Computed properties of Bi2Sb4O8Se (P-1)

Bi2Sb4O8Se was built from Bi6O8S (R-3) by replacing 66.7% of the Bi by Sb in an ordered pattern, then replacing S by Se.

Our DFT code relaxed the cell in HSE06, with our DFT code's soft PAW datasets, plane waves to 420 eV, Gaussian smearing of 0.02 eV, and energies, forces and stresses corrected to twice the k-points along each axis by r2SCAN's change. That geometry also served for the hybrid DD-r2SCANH+SOC (our DFT code). A copy was also relaxed with r2SCAN (our DFT code).

Computing times, on virtual CPUs of a shared AMD EPYC server
Method | k-points | One run
HSE06 (our DFT code) | 3×3×3 | 74 s on 2 CPUs
r2SCAN (our DFT code) | 5×5×5 | 1.9 min on 2 CPUs
r2SCAN+D4 (our DFT code) | 5×5×5 | 50 s on 2 CPUs
DD-r2SCANH+SOC (our DFT code) | 3×3×3 | 6 min on 8 CPUs
One run is the wall time to compute the 15-atom cell from scratch, at fixed geometry with those k-points, plus any analysis of its bands, orbitals and charges, which differs between methods. One run of DD-r2SCANH+SOC (our DFT code) leaves out the run for its permittivity. Semilocal runs correct the energies, forces and stresses of HSE06 (our DFT code) for a coarse k-mesh, and a single run's time leaves them out.

DD-r2SCANH is a dielectric-dependent global hybrid on r2SCAN, whose share of exact exchange is 1/ε∞. By the cell's electronic permittivity in r2SCAN, 1/ε∞ is 20.0%. The HSE06 k-mesh is coarse, which can put its gap about 0.05 eV off.

Triclinic, P-1 (No. 2), with a = 6.837 Å, b = 7.339 Å, c = 8.053 Å, α = 93.4°, β = 110.1°, γ = 116.1°
O 2i (0.111, 0.517, 0.719), 2i (0.052, 0.903, 0.401), 2i (0.620, 0.210, 0.434), 2i (0.264, 0.369, 0.438)
Se 1a (0, 0, 0)
Sb 2i (0.592, 0.432, 0.321), 2i (0.171, 0.743, 0.303)
Bi 2i (0.921, 0.117, 0.305)

Bi has 3 O at 2.07 to 2.33 and 1 Se at 2.85 Å.

Method | Band gap (eV) | Formation energy (eV/atom) | Volume per atom (Å³) | Harmonic-mean electron mass (m_e)
HSE06 | 2.70 | −1.086 | 22.01 | n/a
r2SCAN | 1.98 | −1.213 | 19.48 | 0.612
DD-r2SCANH+SOC | 2.94 | n/a | n/a | n/a

In HSE06 the gap is indirect. Local-orbital AM05 in the program SIESTA has no result, as it relaxes the crystal to another structure.

At 0 K, HSE06 finds no imaginary vibration at the zone centre, though the machine-learned potential MACE-MPA-0 finds a vibration that is very soft or unstable.